Relaxed structures: Cd

Superlattices of Cd and Al were built with (0001) interfaces. Each has n planes of Cd and then n of Al, and n was varied. Each stands free: its atoms and lattice relaxed, so the two kinds of layer share one in-plane lattice. The two pure crystals are given unstrained, in the same structure.

Cd (P63/mmc), relaxed in HSE12s (our DFT code):
{"group": "P6_3/mmc", "cell": {"a": 3.057, "c": 5.484}, "sites": [["Cd", "2c", "1/3", "2/3", 0.25]]}

AlCd (P-6m2), 1 + 1 superlattice, unstable to distortion according to a learned potential, relaxed in PBEsol (our DFT code):
{"group": "P-6m2", "cell": {"a": 2.939, "c": 5.155}, "sites": [["Al", "1a", 0, 0, 0], ["Cd", "1d", "1/3", "2/3", 0.5]]}

AlCd (P-6m2), 1 + 1 superlattice, unstable to distortion according to a learned potential, relaxed in LDA (Quantum ESPRESSO):
{"group": "P-6m2", "cell": {"a": 2.904, "c": 5.127}, "sites": [["Al", "1a", 0, 0, 0], ["Cd", "1d", "1/3", "2/3", 0.5]]}

AlCd (P-6m2), 1 + 1 superlattice, unstable to distortion according to a learned potential, relaxed in HSE06 (our DFT code):
{"group": "P-6m2", "cell": {"a": 2.936, "c": 5.404}, "sites": [["Al", "1a", 0, 0, 0], ["Cd", "1d", "1/3", "2/3", 0.5]]}

AlCd (P-3m1), 2 + 2 superlattice, unstable to distortion according to a learned potential, relaxed in PBEsol (our DFT code):
{"group": "P-3m1", "cell": {"a": 2.93, "c": 10.219}, "sites": [["Al", "2d", "1/3", "2/3", 0.8854], ["Cd", "2d", "1/3", "2/3", 0.3664]]}

AlCd (P-3m1), 2 + 2 superlattice, unstable to distortion according to a learned potential, relaxed in HSE06 (our DFT code):
{"group": "P-3m1", "cell": {"a": 2.94, "c": 10.682}, "sites": [["Al", "2d", "1/3", "2/3", 0.8927], ["Cd", "2d", "1/3", "2/3", 0.3595]]}

AlCd (P-3m1), 2 + 2 superlattice, unstable to distortion according to a learned potential, relaxed in HSE12s (our DFT code):
{"group": "P-3m1", "cell": {"a": 2.942, "c": 10.692}, "sites": [["Al", "2d", "1/3", "2/3", 0.8929], ["Cd", "2d", "1/3", "2/3", 0.3593]]}

AlCd (P-6m2), 3 + 3 superlattice, unstable to distortion according to a learned potential, relaxed in PBEsol (our DFT code):
{"group": "P-6m2", "cell": {"a": 2.899, "c": 15.64}, "sites": [["Al", "1c", "1/3", "2/3", 0], ["Al", "2g", 0, 0, 0.151], ["Cd", "1b", 0, 0, 0.5], ["Cd", "2h", "1/3", "2/3", 0.3182]]}

AlCd (P-6m2), 3 + 3 superlattice, unstable to distortion according to a learned potential, relaxed in HSE06 (our DFT code):
{"group": "P-6m2", "cell": {"a": 2.925, "c": 16.032}, "sites": [["Al", "1c", "1/3", "2/3", 0], ["Al", "2g", 0, 0, 0.1471], ["Cd", "1b", 0, 0, 0.5], ["Cd", "2h", "1/3", "2/3", 0.3107]]}

AlCd (P-6m2), 3 + 3 superlattice, unstable to distortion according to a learned potential, relaxed in HSE12s (our DFT code):
{"group": "P-6m2", "cell": {"a": 2.928, "c": 16.039}, "sites": [["Al", "1c", "1/3", "2/3", 0], ["Al", "2g", 0, 0, 0.1468], ["Cd", "1b", 0, 0, 0.5], ["Cd", "2h", "1/3", "2/3", 0.3106]]}

AlCd (P-3m1), 4 + 4 superlattice, unstable to distortion according to a learned potential, relaxed in PBEsol (our DFT code):
{"group": "P-3m1", "cell": {"a": 2.89, "c": 21.048}, "sites": [["Al", "2d", "1/3", "2/3", 0.0558], ["Al", "2d", "1/3", "2/3", 0.8333], ["Cd", "2d", "1/3", "2/3", 0.2943], ["Cd", "2d", "1/3", "2/3", 0.5689]]}

AlCd (P-3m1), 4 + 4 superlattice, unstable to distortion according to a learned potential, relaxed in HSE06 (our DFT code):
{"group": "P-3m1", "cell": {"a": 2.906, "c": 21.921}, "sites": [["Al", "2d", "1/3", "2/3", 0.0537], ["Al", "2d", "1/3", "2/3", 0.8386], ["Cd", "2d", "1/3", "2/3", 0.2885], ["Cd", "2d", "1/3", "2/3", 0.5714]]}

AlCd (P-3m1), 4 + 4 superlattice, unstable to distortion according to a learned potential, relaxed in HSE12s (our DFT code):
{"group": "P-3m1", "cell": {"a": 2.909, "c": 21.94}, "sites": [["Al", "2d", "1/3", "2/3", 0.0534], ["Al", "2d", "1/3", "2/3", 0.8395], ["Cd", "2d", "1/3", "2/3", 0.2879], ["Cd", "2d", "1/3", "2/3", 0.5715]]}

Al (P63/mmc), relaxed in HSE12s (our DFT code):
{"group": "P6_3/mmc", "cell": {"a": 2.839, "c": 4.696}, "sites": [["Al", "2c", "1/3", "2/3", 0.25]]}
